Tetragonal Rh2ZnAl from first principles

The starting structure is a calculated one from the Open Quantum Materials Database.

How was it computed?
The geometry is from r2SCAN (our DFT code, 500 eV cutoff) under symmetry constraints. Values from the hybrid HSE06 (our DFT code) follow a separate relaxation.

Computing times, on virtual CPUs of a shared AMD EPYC server
Method | k-points | One run
r2SCAN (our DFT code) | 12×12×6 | 27 s on 1 CPU
SCAN (VASP) | 12×12×6 | not given
MS-PBEl (VASP) | 12×12×6 | not given
HSE06 (our DFT code) | 10×10×5 | 39 s on 2 CPUs
PBEsol+DMFT (w2dynamics) | 20×20×10 | not given
One run is the wall time to compute the 4-atom cell from scratch, at fixed geometry with those k-points, plus any analysis of its bands, orbitals and charges, which differs between methods. DMFT's k-points and times are for primitive cells, which can have fewer atoms, and one run covers its bands and all the iterations of its loop.

The plasma energy is the unscreened one, from the bands' slopes on the Fermi surface, which was sampled on a fine grid of its own, and not on the k-mesh. It is not the plasmon's energy, which is shifted by transitions between bands. Among metals that have been measured, Drude fits to optical data mostly come within 10% of such values for simple and noble metals. They are up to about 40% lower for transition metals and their compounds, and lower still for strongly correlated ones. The mean over directions is a root mean square. The resistivity is only the part that phonons cause in a perfect, ordered crystal, by the Boltzmann equation with harmonic phonons and no thermal expansion. In tests, half of 74 compounds measured 1.1 to 2 times r2SCAN's value, or 1.2 to 2.1 times PBEsol's, in part from their defects. A quarter measured more, carbides often several times as much, and a few about a third less than was computed. The mean over directions is the inverse of the mean conductivity, and is near a polycrystal's value. HSE06 tends to make a metal's bands too wide and its moments too large, so a GGA is often nearer to measurement.

Where are the atoms?
data_Rh2ZnAl
_symmetry_space_group_name_H-M 'P4/mmm'
_symmetry_Int_Tables_number 123
_cell_length_a 2.973
_cell_length_b 2.973
_cell_length_c 5.978
_cell_angle_alpha 90
_cell_angle_beta 90
_cell_angle_gamma 90
loop_
_atom_site_label
_atom_site_fract_x
_atom_site_fract_y
_atom_site_fract_z
Al1 0.5 0.5 0.5
Zn1 0.5 0.5 0
Rh1 0 0 0.2553

What does the calculation predict?
Property | r2SCAN | HSE06
Formation energy (eV/atom) | −0.864 | −1.023
Volume per atom (Å³) | 13.21 | 13.19
Resistivity from phonons at 300 K (mean over directions), in μΩ cm | 3.4 | n/a
Drude plasma energy (mean over directions), in eV | 6.03 | n/a

It has no band gap in r2SCAN, and the states at the Fermi level are mainly Rh d. It has none in HSE06 either. Dynamical mean-field theory (PBEsol+DMFT in w2dynamics; U = 4.5 eV and J = 0.67 eV on Rh d) describes the paramagnet at 600 K. Such results depend on U and J. The paramagnet is a Fermi liquid. It has a mass enhancement of 1.1 and no large unscreened d moment.

What is known of its stability?
At 0 K, r2SCAN finds no imaginary vibration in a supercell of 128 atoms.